Relaxed structures: Ca2In

In Ca2In, every In atom was replaced by Cu, Sn or Pb. Each began in the structure of Ca2In, and the atoms and the lattice relaxed within its symmetry.

Ca2In (Pnma), relaxed in LDA (CP2K):
{"group": "Pnma", "cell": {"a": 7.032, "b": 5.215, "c": 9.678}, "sites": [["Ca", "4c", 0.0335, 0.25, 0.2996], ["Ca", "4c", 0.1723, 0.25, 0.9325], ["In", "4c", 0.2229, 0.25, 0.6098]]}

Ca2Cu (Pnma), relaxed in r2SCAN (VASP):
{"group": "Pnma", "cell": {"a": 8.203, "b": 4.093, "c": 10.335}, "sites": [["Ca", "4c", 0.0081, 0.75, 0.6859], ["Ca", "4c", 0.1701, 0.25, 0.9521], ["Cu", "4c", 0.1991, 0.75, 0.1652]]}

Ca2Cu (Pnma), relaxed in PBEsol (GPAW):
{"group": "Pnma", "cell": {"a": 8.079, "b": 4.047, "c": 10.171}, "sites": [["Ca", "4c", 0.0059, 0.75, 0.6844], ["Ca", "4c", 0.1678, 0.25, 0.9503], ["Cu", "4c", 0.2016, 0.75, 0.1635]]}

Ca2Cu (Pnma), relaxed in LDA (CP2K):
{"group": "Pnma", "cell": {"a": 8.003, "b": 3.992, "c": 10.092}, "sites": [["Ca", "4c", 0.0084, 0.75, 0.6855], ["Ca", "4c", 0.1704, 0.25, 0.952], ["Cu", "4c", 0.1999, 0.75, 0.1649]]}

Ca2Sn (Pnma), relaxed in r2SCAN (VASP):
{"group": "Pnma", "cell": {"a": 7.932, "b": 5.072, "c": 9.544}, "sites": [["Ca", "4c", 0.0216, 0.25, 0.316], ["Ca", "4c", 0.1575, 0.25, 0.9286], ["Sn", "4c", 0.2493, 0.75, 0.1079]]}

Ca2Sn (Pnma), relaxed in PBEsol (GPAW) (doubtful: it relaxed to a cell whose proportions differ from the given one's by over 8%):
{"group": "Pnma", "cell": {"a": 7.357, "b": 5.169, "c": 9.464}, "sites": [["Ca", "4c", 0.0175, 0.25, 0.2958], ["Ca", "4c", 0.1832, 0.25, 0.9258], ["Sn", "4c", 0.2407, 0.25, 0.5997]]}

Ca2Sn (Pnma), relaxed in LDA (CP2K) (doubtful: it relaxed to a cell whose proportions differ from the given one's by over 8%):
{"group": "Pnma", "cell": {"a": 7.353, "b": 5.105, "c": 9.361}, "sites": [["Ca", "4c", 0.0174, 0.25, 0.299], ["Ca", "4c", 0.1798, 0.25, 0.9253], ["Sn", "4c", 0.2423, 0.25, 0.5999]]}

Ca2Pb (Pnma), relaxed in r2SCAN (VASP) (doubtful: two programs disagree under PBEsol):
{"group": "Pnma", "cell": {"a": 7.994, "b": 5.116, "c": 9.593}, "sites": [["Ca", "4c", 0.0209, 0.25, 0.316], ["Ca", "4c", 0.1574, 0.25, 0.9282], ["Pb", "4c", 0.2496, 0.75, 0.1073]]}

Ca2Pb (Pnma), relaxed in PBEsol (GPAW) (doubtful: two programs disagree under PBEsol):
{"group": "Pnma", "cell": {"a": 7.48, "b": 5.206, "c": 9.549}, "sites": [["Ca", "4c", 0.0179, 0.25, 0.2983], ["Ca", "4c", 0.1792, 0.25, 0.9264], ["Pb", "4c", 0.2407, 0.25, 0.6006]]}

Ca2Pb (Pnma), relaxed in LDA (CP2K) (doubtful: it relaxed to a cell whose proportions differ from the given one's by over 8%):
{"group": "Pnma", "cell": {"a": 7.322, "b": 5.156, "c": 9.376}, "sites": [["Ca", "4c", 0.0157, 0.25, 0.2953], ["Ca", "4c", 0.1839, 0.25, 0.9243], ["Pb", "4c", 0.241, 0.25, 0.5975]]}
